Relaxed structures: InAlPAs

One point defect at a time was put into InAlPAs: Al vacancy; P-on-In antisite. The perfect cell has 28 atoms. Its lattice was held, and the atoms relaxed.

A neutral Al vacancy in InAlPAs (R3m), 28-atom cell, relaxed in PBE (VASP):
{"group": "R3", "cell": {"a": 10.896, "c": 20.341}, "sites": [["Al", "9b", 0.0491, 0.8107, 0.6632], ["Al", "9b", 0.1366, 0.431, 0.9961], ["As", "3a", 0, 0, 0.0889], ["As", "9b", 0.0476, 0.8101, 0.7865], ["As", "9b", 0.144, 0.4265, 0.119], ["In", "3a", 0, 0, 0.5069], ["In", "9b", 0.0417, 0.8233, 0.1682], ["In", "9b", 0.1421, 0.4266, 0.5106], ["P", "3a", 0, 0, 0.6324], ["P", "9b", 0.0403, 0.8064, 0.2962], ["P", "9b", 0.1359, 0.4199, 0.635]]}

A neutral P-on-In antisite in InAlPAs (R3m), 28-atom cell, relaxed in PBE (VASP):
{"group": "R3", "cell": {"a": 10.896, "c": 20.341}, "sites": [["Al", "3a", 0, 0, 0.2835], ["Al", "9b", 0.0474, 0.8155, 0.9523], ["Al", "9b", 0.1449, 0.4298, 0.2794], ["As", "3a", 0, 0, 0.4059], ["As", "9b", 0.06, 0.8136, 0.0733], ["As", "9b", 0.1549, 0.4479, 0.401], ["In", "9b", 0.0571, 0.8113, 0.4565], ["In", "9b", 0.1498, 0.4229, 0.79], ["P", "3a", 0, 0, 0.778], ["P", "3a", 0, 0, 0.9244], ["P", "9b", 0.0505, 0.8088, 0.5831], ["P", "9b", 0.143, 0.427, 0.9171]]}
